Relaxed structures: CoNi2Cu

In CoNi2Cu, every Cu atom was replaced by Al, Mn, Pd or Ag. Each began in the structure of CoNi2Cu, and the atoms and the lattice relaxed within its symmetry.

CoNi2Cu (R-3m), spin-polarized, relaxed in HSE06:
{"group": "R-3m", "cell": {"a": 2.478, "c": 25.347}, "sites": [["Co", "3a", 0, 0, 0], ["Cu", "3b", 0, 0, 0.5], ["Ni", "6c", 0, 0, 0.2507]]}

CoNi2Al (R-3m), spin-polarized, relaxed in r2SCAN:
{"group": "R-3m", "cell": {"a": 2.573, "c": 23.773}, "sites": [["Al", "3b", 0, 0, 0.5], ["Co", "3a", 0, 0, 0], ["Ni", "6c", 0, 0, 0.2499]]}

CoNi2Al (R-3m), spin-polarized, relaxed in HSE06:
{"group": "R-3m", "cell": {"a": 2.649, "c": 23.519}, "sites": [["Al", "3b", 0, 0, 0.5], ["Co", "3a", 0, 0, 0], ["Ni", "6c", 0, 0, 0.2477]]}

CoNi2Mn (R-3m), spin-polarized, relaxed in PBEsol:
{"group": "R-3m", "cell": {"a": 2.432, "c": 24.19}, "sites": [["Co", "3a", 0, 0, 0], ["Mn", "3b", 0, 0, 0.5], ["Ni", "6c", 0, 0, 0.2495]]}

CoNi2Mn (R-3m), spin-polarized, relaxed in HSE06:
{"group": "R-3m", "cell": {"a": 2.658, "c": 24.251}, "sites": [["Co", "3a", 0, 0, 0], ["Mn", "3b", 0, 0, 0.5], ["Ni", "6c", 0, 0, 0.25]]}

CoNi2Pd (R-3m), spin-polarized, relaxed in r2SCAN:
{"group": "R-3m", "cell": {"a": 2.571, "c": 24.843}, "sites": [["Co", "3a", 0, 0, 0], ["Ni", "6c", 0, 0, 0.255], ["Pd", "3b", 0, 0, 0.5]]}

CoNi2Pd (R-3m), spin-polarized, relaxed in HSE06 (doubtful: the cells may be in different spin or electronic states, so their differences needn't come from the stated change):
{"group": "R-3m", "cell": {"a": 2.713, "c": 24.693}, "sites": [["Co", "3a", 0, 0, 0], ["Ni", "6c", 0, 0, 0.2537], ["Pd", "3b", 0, 0, 0.5]]}

CoNi2Ag (R-3m), spin-polarized, relaxed in PBEsol:
{"group": "R-3m", "cell": {"a": 2.587, "c": 25.015}, "sites": [["Ag", "3b", 0, 0, 0.5], ["Co", "3a", 0, 0, 0], ["Ni", "6c", 0, 0, 0.257]]}

CoNi2Ag (R-3m), spin-polarized, relaxed in HSE06 (doubtful: the cells may be in different spin or electronic states, so their differences needn't come from the stated change):
{"group": "R-3m", "cell": {"a": 2.744, "c": 25.519}, "sites": [["Ag", "3b", 0, 0, 0.5], ["Co", "3a", 0, 0, 0], ["Ni", "6c", 0, 0, 0.257]]}

CoNi2Al (R-3m), held on the lattice of CoNi2Cu, spin-polarized, relaxed in r2SCAN:
{"group": "R-3m", "cell": {"a": 2.47, "c": 24.489}, "sites": [["Al", "3b", 0, 0, 0.5], ["Co", "3a", 0, 0, 0], ["Ni", "6c", 0, 0, 0.2497]]}

CoNi2Al (R-3m), held on the lattice of CoNi2Cu, spin-polarized, relaxed in PBEsol:
{"group": "R-3m", "cell": {"a": 2.462, "c": 24.22}, "sites": [["Al", "3b", 0, 0, 0.5], ["Co", "3a", 0, 0, 0], ["Ni", "6c", 0, 0, 0.2499]]}

CoNi2Al (R-3m), held on the lattice of CoNi2Cu, spin-polarized, relaxed in HSE06:
{"group": "R-3m", "cell": {"a": 2.478, "c": 25.348}, "sites": [["Al", "3b", 0, 0, 0.5], ["Co", "3a", 0, 0, 0], ["Ni", "6c", 0, 0, 0.2478]]}
